VClBr3 (Pmn21)

The starting structure is a calculated one from the Alexandria database (agm005844971).

How was it computed?
Structure relaxed by r2SCAN+D3(BJ) in our DFT code. Relaxed separately: the hybrid HSE06+D3(BJ) (our DFT code) and rVV10 (our DFT code).

Computing times, on virtual CPUs of a shared AMD EPYC server
Method | k-points | One run
r2SCAN+D3(BJ) (our DFT code) | 4×5×5 | 2.7 min on 1 CPU
rVV10 (our DFT code) | 4×5×5 | 89 s on 1 CPU
r2SCAN+rVV10 (our DFT code) | 4×5×5 | 61 s on 2 CPUs
SCAN+rVV10 (VASP) | 4×5×5 | not given
HSE06+D3(BJ) (our DFT code) | 2×3×3 | 1.8 min on 2 CPUs
sX-LDA (VASP) | 3×3×3 | not given
One run is the wall time to compute the 10-atom cell from scratch, at fixed geometry with those k-points, plus any analysis of its bands, orbitals and charges, which differs between methods. Semilocal runs correct the energies, forces and stresses of HSE06+D3(BJ) (our DFT code) for a coarse k-mesh, and a single run's time leaves them out.

The formation energy's elemental references include the Br2 molecule. HSE06+D3(BJ) (our DFT code): In tests on layered crystals, this functional made a layer's own lattice about 1% too small, and put the layers about 3% too close. The HSE06+D3(BJ) k-mesh is coarse, which can put its gap about 0.05 eV off. Bulk VClBr3 was computed with parallel spins. At its relaxed geometry under rVV10, the lower of two antiparallel starts ends about 25 meV per magnetic atom higher, and no other order was tried.

What does the calculation predict?
Property | Method and value
Band gap (eV) | r2SCAN+D3(BJ) gives 0.32, HSE06+D3(BJ) gives 1.92, rVV10 gives 0.00
Formation energy (eV/atom) | r2SCAN+D3(BJ) gives −1.216, HSE06+D3(BJ) gives −1.179, rVV10 gives −1.146
Spin moment per atom (μB) | r2SCAN+D3(BJ) gives 0.20, HSE06+D3(BJ) gives 0.20, rVV10 gives 0.20
Volume per atom (Å³) | r2SCAN+D3(BJ) gives 32.61, HSE06+D3(BJ) gives 31.79, rVV10 gives 31.36

In r2SCAN+D3(BJ) the valence edge is mainly V d and Br p; the conduction edge is mainly V d and Br p. Local-orbital LDA in the program CP2K disagrees on the volume per atom, giving 28.66 Å³. PBEsol+DMFT in the program w2dynamics has no result, as its self-consistent loop didn't settle.

What is known of its stability?
At 0 K, r2SCAN+D3(BJ) finds it unstable, with imaginary vibration at the zone centre (down to 296i cm⁻¹), though rVV10 finds no imaginary vibration at the zone centre.

Where are the atoms?
Orthorhombic, Pmn21 (No. 31), with a = 7.795 Å, b = 6.550 Å, c = 6.387 Å
Cl 2a (0, 0.143, 0.113)
V 2a (0, 0.836, 0.000)
Br 2a (0, 0.808, 0.644), 4b (0.242, 0.677, 0.119)